Crystal record: Mg4MnRh (P6222)

The starting structure is that of Mg4NiCu (P6222), with Ni replaced by Mn, and Cu replaced by Rh.

VASP relaxed the atoms and the lattice in PBE, with PBE PAW potentials (Mg, Mn_pv, Rh_pv), a 520 eV cutoff, Gaussian smearing of 0.1 eV and 6×6×2 k-points along the computed cell's own vectors. The spins are collinear and spin–orbit coupling is left out, so no moment has an orbital part. An atom's moment is the part within a sphere round it, so the atoms' moments needn't add up to the cell's. In a test, such moments on V to Ni lay typically 0.2 to 0.4 μB from measured ordered moments. In a test, a search of spin orders like the one below ended with antiparallel spins for three in four known antiferromagnets, and with parallel ones for seven in eight ferromagnets.

Computing times, on virtual CPUs of a shared server
Method | k-points | Work | Runs | Total CPU time
PBE (VASP) | 6×6×2 | 1 cell of 18 atoms, relaxed | 3 | 66 min
A total includes any relaxation, mostly from another method's geometry, and further runs for band edges, spin states, other properties or references, whose cells and meshes can differ.

The PBE formation energy is against the pure elements, each relaxed by the same method, and has no fitted corrections. In a test on known compounds, such values lay typically 0.05 eV per atom from measured enthalpies, and over 0.18 in one case of ten. It doesn't show whether the crystal is stable against other compounds.

The crystal is hexagonal (P6222). Its 18-atom cell in fractional coordinates:
a, b, c = 5.386, 5.386, 13.779 Å; α, β, γ = 90°, 90°, 120°
Mg 0.8228 0.6457 0
Mg 0.3543 0.1772 0.6667
Mg 0.8228 0.1772 0.3333
Mg 0.1772 0.3543 0
Mg 0.6457 0.8228 0.6667
Mg 0.1772 0.8228 0.3333
Mg 0.5 0 0.8872
Mg 0 0.5 0.5538
Mg 0.5 0.5 0.2205
Mg 0.5 0 0.1128
Mg 0.5 0.5 0.4462
Mg 0 0.5 0.7795
Mn 0 0 0.5
Mn 0 0 0.1667
Mn 0 0 0.8333
Rh 0.5 0 0.5
Rh 0 0.5 0.1667
Rh 0.5 0.5 0.8333

Spin moments in μB, in the same order of atoms:
PBE: −0.01 −0.01 −0.01 −0.01 −0.01 −0.01 −0.01 −0.01 −0.01 −0.01 −0.01 −0.01 3.65 3.65 3.65 0.17 0.17 0.17

Property | Method and value
Net spin moment of the 18-atom cell | PBE gives 11.80 μB
Formation energy | PBE gives −0.106 eV/atom
Volume | PBE gives 19.23 Å³ per atom

In PBE the state given has parallel spins, and no gap or one of under 0.1 eV. Its spins started with sizes of 4 μB on Mn. The crystal was first relaxed from a start with parallel spins, and one other pattern of signs was then tried at that geometry. The first state is the one given. The other had antiparallel spins that don't cancel, with a net moment of 4.04 μB for this cell, and lay 20 meV per atom of Mn above it. An order that wasn't tried may lie lower. The relaxation kept the symmetry of the atoms and their starting spins. Any distortions of under 0.02 Å were then averaged out.